Computed properties of YSbOS2 (P4/nmm)

This crystal was modelled from BiSbOS2 (P4/nmm) by replacing Bi by Y.

Method
We optimised the atoms and lattice with plane-wave r2SCAN+D3(BJ) in our DFT code, keeping the symmetry. For comparison we relaxed it with rVV10 (our DFT code), the machine-learned potential MACE-MPA-0+D3(BJ) and the hybrid HSE06+D3(BJ) (our DFT code).

Computing times, on virtual CPUs of a shared AMD EPYC server
Method | k-points | One run
r2SCAN+D3(BJ) (our DFT code) | 7×7×2 | 35 s on 1 CPU
r2SCAN+D3(BJ) (VASP) | 7×7×2 | not given
rVV10 (our DFT code) | 7×7×2 | 33 s on 1 CPU
rMS-RPBEl (VASP) | 7×7×2 | not given
r2SCAN+rVV10 (VASP) | 7×7×2 | not given
HSE06+D3(BJ) (our DFT code) | 7×7×2 | 56 s on 2 CPUs
MACE-MPA-0+D3(BJ) | n/a | under 1 s on 1 CPU
One run is the wall time to compute the 10-atom cell from scratch, at fixed geometry with those k-points, plus any analysis of its bands, orbitals and charges, which differs between methods.

The formation energy's elemental references include the S8 molecule. HSE06+D3(BJ) (our DFT code): In tests on layered crystals, this functional made a layer's own lattice about 1% too small, and put the layers about 3% too close.

Structure
The crystal is tetragonal (P4/nmm). Its primitive cell in POSCAR format:
YSbOS2
1.0
-3.844 0 0
0 -3.844 0
0 0 13.6755
O S Sb Y
2 4 2 2
Direct
0 0 0
0.5 0.5 0
0.5 0 0.3832
0 0.5 0.6168
0.5 0 0.8121
0 0.5 0.1879
0.5 0 0.6366
0 0.5 0.3634
0.5 0 0.083
0 0.5 0.917

Y has 4 O at 2.23 Å; Sb has 5 S at 2.40 to 2.73 Å.

Properties
Property | Method and value
Formation energy (eV/atom) | r2SCAN+D3(BJ) gives −1.964, rVV10 gives −1.872, MACE-MPA-0+D3(BJ) gives −1.847, HSE06+D3(BJ) gives −1.939
Volume per atom (Å³) | r2SCAN+D3(BJ) gives 20.21, rVV10 gives 21.09, MACE-MPA-0+D3(BJ) gives 20.20, HSE06+D3(BJ) gives 19.46
Bulk modulus (GPa) | MACE-MPA-0+D3(BJ) gives 63
Highest TO phonon at Γ (cm⁻¹) | r2SCAN+D3(BJ) gives 548, rVV10 gives 515, MACE-MPA-0+D3(BJ) gives 514, HSE06+D3(BJ) gives 563

Stability
At 0 K, r2SCAN+D3(BJ) finds it unstable, with imaginary vibration at the zone centre (down to 161i cm⁻¹).